Relaxed structures: RuAsSe

In RuAsSe, one Se atom in 12 was replaced by Cl, Br or I. All runs used one cell of 36 atoms, in which the atoms and the lattice relaxed.

Cl substituting for Se in RuAsSe (P21/c), 1 in 12, spin-polarized, relaxed in r2SCAN:
36
Lattice="6.1104 6.0693 0.0105 2.3606 -6.0822 -5.7054 -3.7804 6.0872 -5.7203" pbc="T T T"
Se 3.27 5.301 -10.35
Ru -0.526 -0.018 -10.22
Ru 2.634 3.019 -9.746
Se -1.186 2.267 -9.624
As 1.658 0.789 -9.271
As 5.509 5.207 -7.916
As -0.739 5.267 -7.877
Se 2.125 -2.276 -7.495
Se 2.089 3.828 -7.518
Ru -1.711 3.077 -7.387
Ru 4.417 3.093 -7.377
Ru 1.362 6.097 -6.968
Ru 1.447 0.012 -6.895
Se 3.764 0.782 -6.768
Cl 3.705 6.872 -6.755
As 0.453 2.249 -6.411
As 6.578 2.23 -6.388
As 0.427 8.316 -6.422
As 4.244 -2.248 -5.005
As -1.872 3.838 -5.015
As 4.241 3.845 -4.984
Se 0.934 5.316 -4.66
Se 0.937 -0.774 -4.637
Ru 3.236 -0.02 -4.54
Ru 3.276 6.056 -4.431
Ru 0.284 3.023 -4.034
Ru 6.4 3.012 -4.023
Se 2.585 2.263 -3.921
Se 2.575 8.334 -3.911
As 5.394 0.791 -3.559
As -0.69 0.804 -3.544
As 3.062 5.277 -2.153
Se 5.871 3.806 -1.778
Ru 2.06 3.053 -1.671
Ru 5.218 6.082 -1.156
Se 1.402 0.768 -1.062

Cl substituting for Se in RuAsSe (P21/c), 1 in 12, spin-polarized, relaxed in PBEsol:
36
Lattice="6.0645 6.0274 -0.0058 2.3591 -6.0413 -5.6657 -3.7354 6.0437 -5.6603" pbc="T T T"
Se 3.273 5.256 -10.265
Ru -0.496 -0.016 -10.146
Ru 2.642 2.999 -9.661
Se -1.148 2.244 -9.548
As 1.661 0.796 -9.186
As 5.484 5.167 -7.865
As -0.698 5.216 -7.816
Se 2.126 -2.255 -7.43
Se 2.093 3.805 -7.449
Ru -1.68 3.04 -7.324
Ru 4.401 3.064 -7.337
Ru 1.392 6.051 -6.89
Ru 1.457 0.011 -6.829
Se 3.758 0.779 -6.732
Cl 3.703 6.83 -6.719
As 0.438 8.245 -6.354
As 0.461 2.218 -6.346
As 6.537 2.199 -6.343
As 4.235 -2.221 -4.986
As -1.836 3.826 -4.976
As 4.232 3.83 -4.968
Se 0.94 -0.775 -4.592
Se 0.937 5.272 -4.614
Ru 3.226 -0.021 -4.518
Ru 3.258 6.019 -4.436
Ru 0.294 3.004 -3.991
Ru 6.364 2.99 -3.997
Se 2.58 2.24 -3.902
Se 2.568 8.27 -3.894
As -0.687 0.81 -3.503
As 5.357 0.795 -3.532
As 3.053 5.229 -2.161
Se 5.831 3.785 -1.772
Ru 2.05 3.03 -1.673
Ru 5.182 6.039 -1.155
Se 1.4 0.768 -1.064

Cl substituting for Se in RuAsSe (P21/c), 1 in 12, spin-polarized, relaxed in HSE06:
36
Lattice="6.0533 6.0379 0.01 2.3381 -6.0499 -5.6597 -3.7434 6.0545 -5.6737" pbc="T T T"
Se 3.231 5.28 -10.259
Ru -0.528 -0.01 -10.148
Ru 2.614 3.009 -9.659
Se -1.167 2.263 -9.556
As 1.645 0.782 -9.192
As 5.449 5.188 -7.854
As -0.734 5.243 -7.817
Se 2.097 -2.27 -7.426
Se 2.063 3.801 -7.45
Ru -1.702 3.048 -7.334
Ru 4.37 3.068 -7.326
Ru 1.367 6.061 -6.901
Ru 1.439 0.007 -6.83
Se 3.734 0.772 -6.723
Cl 3.691 6.818 -6.714
As 0.455 2.242 -6.355
As 0.431 8.277 -6.365
As 6.519 2.223 -6.333
As 4.2 -2.24 -4.969
As -1.86 3.815 -4.976
As 4.197 3.819 -4.948
Se 0.922 -0.762 -4.59
Se 0.918 5.294 -4.613
Ru 3.199 -0.015 -4.512
Ru 3.241 6.032 -4.415
Ru 0.287 3.013 -3.991
Ru 6.345 3.002 -3.982
Se 2.568 2.257 -3.896
Se 2.559 8.298 -3.886
As -0.678 0.797 -3.508
As 5.345 0.784 -3.53
As 3.029 5.254 -2.139
Se 5.807 3.78 -1.757
Ru 2.037 3.033 -1.666
Se 1.397 0.756 -1.062
Ru 5.174 6.046 -1.138

Br substituting for Se in RuAsSe (P21/c), 1 in 12, spin-polarized, relaxed in r2SCAN:
36
Lattice="6.1273 6.0868 0.0073 2.3555 -6.0849 -5.7121 -3.7801 6.0969 -5.7377" pbc="T T T"
Se 3.283 5.321 -10.373
Ru -0.526 -0.011 -10.247
Ru 2.64 3.034 -9.769
Se -1.183 2.285 -9.654
As 1.66 0.798 -9.292
As 5.53 5.214 -7.944
As -0.746 5.298 -7.91
Se 2.123 -2.272 -7.509
Se 2.094 3.84 -7.539
Ru -1.703 3.111 -7.416
Ru 4.426 3.098 -7.391
Ru 1.349 6.109 -6.992
Ru 1.453 0.018 -6.912
Se 3.764 0.794 -6.778
Br 3.75 6.87 -6.783
As 6.588 2.246 -6.399
As 0.466 2.266 -6.43
As 0.433 8.336 -6.44
As 4.247 -2.239 -5.014
As 4.247 3.85 -4.989
As -1.869 3.852 -5.033
Se 0.933 -0.769 -4.653
Se 0.94 5.326 -4.674
Ru 3.233 -0.009 -4.552
Ru 3.287 6.062 -4.417
Ru 0.283 3.032 -4.045
Ru 6.412 3.03 -4.035
Se 2.585 2.272 -3.926
Se 2.589 8.351 -3.916
As 5.392 0.804 -3.572
As -0.69 0.807 -3.541
As 3.072 5.287 -2.14
Se 5.886 3.825 -1.787
Ru 2.066 3.063 -1.673
Ru 5.234 6.101 -1.155
Se 1.4 0.779 -1.063

Br substituting for Se in RuAsSe (P21/c), 1 in 12, spin-polarized, relaxed in PBEsol:
36
Lattice="6.082 6.0463 -0.0107 2.3549 -6.0446 -5.6718 -3.7347 6.0557 -5.6779" pbc="T T T"
Se 3.288 5.28 -10.288
Ru -0.494 -0.007 -10.173
Ru 2.65 3.016 -9.684
Se -1.144 2.264 -9.579
As 1.665 0.807 -9.207
As 5.513 5.17 -7.9
As -0.703 5.251 -7.85
Se 2.1 3.819 -7.47
Se 2.127 -2.251 -7.443
Ru -1.668 3.08 -7.356
Ru 4.411 3.072 -7.352
Ru 1.376 6.065 -6.911
Ru 1.464 0.017 -6.847
Br 3.751 6.829 -6.752
Se 3.759 0.794 -6.742
As 0.474 2.236 -6.364
As 6.549 2.216 -6.356
As 0.444 8.268 -6.372
As 4.241 -2.21 -4.995
As -1.833 3.84 -4.995
As 4.237 3.835 -4.974
Se 0.936 -0.77 -4.608
Se 0.943 5.283 -4.627
Ru 3.225 -0.008 -4.531
Ru 3.267 6.026 -4.421
Ru 0.293 3.013 -4.002
Ru 6.377 3.009 -4.009
Se 2.58 2.249 -3.908
Se 2.582 8.289 -3.902
As -0.688 0.813 -3.5
As 5.356 0.81 -3.544
As 3.063 5.241 -2.147
Se 5.846 3.805 -1.781
Ru 2.055 3.041 -1.675
Ru 5.198 6.059 -1.156
Se 1.397 0.78 -1.066

Br substituting for Se in RuAsSe (P21/c), 1 in 12, spin-polarized, relaxed in HSE06:
36
Lattice="6.0703 6.056 0.0068 2.3327 -6.0529 -5.6663 -3.743 6.0645 -5.6911" pbc="T T T"
Se 3.245 5.301 -10.283
Ru -0.527 -0.002 -10.175
Ru 2.621 3.024 -9.682
Se -1.164 2.281 -9.586
As 1.647 0.791 -9.213
As 5.47 5.196 -7.882
As -0.74 5.274 -7.849
Se 2.068 3.813 -7.471
Se 2.095 -2.266 -7.439
Ru -1.692 3.082 -7.363
Ru 4.378 3.075 -7.34
Ru 1.354 6.073 -6.925
Ru 1.445 0.013 -6.846
Se 3.735 0.784 -6.733
Br 3.733 6.821 -6.741
As 0.467 2.259 -6.373
As 0.437 8.298 -6.385
As 6.53 2.24 -6.345
As 4.204 -2.23 -4.979
As -1.858 3.827 -4.993
As 4.203 3.825 -4.953
Se 0.918 -0.758 -4.605
Se 0.924 5.304 -4.626
Ru 3.197 -0.003 -4.523
Ru 3.252 6.039 -4.401
Ru 0.287 3.022 -4.002
Ru 6.357 3.021 -3.993
Se 2.569 2.267 -3.901
Se 2.574 8.316 -3.893
As -0.679 0.799 -3.507
As 5.345 0.796 -3.542
As 3.039 5.266 -2.126
Se 5.821 3.799 -1.766
Ru 2.042 3.042 -1.668
Se 1.395 0.767 -1.063
Ru 5.19 6.065 -1.139

I substituting for Se in RuAsSe (P21/c), 1 in 12, relaxed in r2SCAN:
36
Lattice="6.1486 6.1098 0.0115 2.345 -6.093 -5.7278 -3.7875 6.1103 -5.7688" pbc="T T T"
Se 3.293 5.344 -10.415
Ru -0.53 -0.005 -10.301
Ru 2.637 3.049 -9.809
Se -1.19 2.307 -9.708
As 1.654 0.806 -9.328
As 5.55 5.215 -7.988
As -0.763 5.335 -7.967
Se 2.091 3.851 -7.573
Se 2.116 -2.27 -7.534
Ru -1.704 3.142 -7.461
Ru 4.427 3.094 -7.409
Ru 1.32 6.123 -7.021
Ru 1.456 0.021 -6.941
Se 3.758 0.803 -6.796
I 3.774 6.877 -6.812
As 0.476 2.282 -6.455
As 0.429 8.362 -6.464
As 6.594 2.261 -6.415
As -1.87 3.872 -5.063
As 4.251 -2.229 -5.03
As 4.251 3.855 -5
Se 0.926 -0.766 -4.677
Se 0.946 5.342 -4.691
Ru 3.229 0.004 -4.57
Ru 3.31 6.078 -4.407
Ru 0.277 3.047 -4.064
Ru 6.422 3.05 -4.049
Se 2.582 2.283 -3.933
Se 2.603 8.375 -3.918
As 5.386 0.819 -3.589
As -0.696 0.815 -3.539
As 3.085 5.302 -2.12
Se 5.899 3.851 -1.796
Ru 2.073 3.077 -1.675
Ru 5.252 6.125 -1.15
Se 1.398 0.791 -1.067

I substituting for Se in RuAsSe (P21/c), 1 in 12, relaxed in PBEsol:
36
Lattice="6.1045 6.0707 -0.0084 2.3449 -6.0523 -5.6858 -3.741 6.0704 -5.7084" pbc="T T T"
Se 3.3 5.307 -10.326
Ru -0.497 0.001 -10.223
Ru 2.65 3.035 -9.722
Se -1.149 2.287 -9.632
As 1.66 0.818 -9.241
As 5.546 5.165 -7.95
As -0.722 5.291 -7.907
Se 2.122 -2.249 -7.466
Se 2.098 3.833 -7.503
Ru -1.666 3.12 -7.403
Ru 4.415 3.072 -7.37
Ru 1.467 0.022 -6.875
Ru 1.341 6.08 -6.94
Se 3.753 0.806 -6.76
I 3.778 6.834 -6.785
As 6.556 2.234 -6.371
As 0.484 2.254 -6.39
As 0.442 8.297 -6.397
As 4.246 -2.198 -5.009
As 4.242 3.841 -4.985
As -1.832 3.859 -5.026
Se 0.93 -0.767 -4.631
Se 0.952 5.3 -4.643
Ru 3.22 0.007 -4.549
Ru 3.289 6.04 -4.403
Ru 0.287 3.028 -4.02
Ru 6.389 3.032 -4.025
Se 2.578 2.262 -3.915
Se 2.598 8.315 -3.907
As 5.351 0.828 -3.561
As -0.691 0.821 -3.499
As 3.077 5.255 -2.124
Se 5.861 3.831 -1.79
Ru 2.063 3.056 -1.676
Ru 5.218 6.085 -1.151
Se 1.395 0.794 -1.07

I substituting for Se in RuAsSe (P21/c), 1 in 12, relaxed in HSE06:
36
Lattice="6.0901 6.0766 0.0055 2.3275 -6.0593 -5.6805 -3.7483 6.0794 -5.7198" pbc="T T T"
Se 3.261 5.326 -10.324
Ru -0.525 0.005 -10.226
Ru 2.625 3.041 -9.719
Se -1.166 2.304 -9.636
As 1.649 0.8 -9.247
As 5.499 5.193 -7.933
As -0.757 5.313 -7.905
Se 2.093 -2.263 -7.462
Se 2.07 3.828 -7.505
Ru -1.689 3.119 -7.406
Ru 4.383 3.073 -7.363
Ru 1.325 6.088 -6.96
Ru 1.451 0.018 -6.874
Se 3.734 0.794 -6.751
I 3.755 6.833 -6.772
As 0.479 2.278 -6.4
As 6.539 2.255 -6.364
As 0.436 8.323 -6.411
As 4.212 -2.221 -4.994
As -1.857 3.846 -5.023
As 4.209 3.832 -4.966
Se 0.912 -0.751 -4.629
Se 0.932 5.318 -4.644
Ru 3.197 0.009 -4.54
Ru 3.271 6.05 -4.385
Ru 0.282 3.037 -4.022
Ru 6.371 3.04 -4.01
Se 2.569 2.277 -3.909
Se 2.589 8.338 -3.9
As 5.342 0.812 -3.563
As -0.68 0.806 -3.503
As 3.051 5.277 -2.107
Se 5.835 3.821 -1.778
Ru 2.048 3.055 -1.671
Se 1.395 0.778 -1.068
Ru 5.207 6.088 -1.139
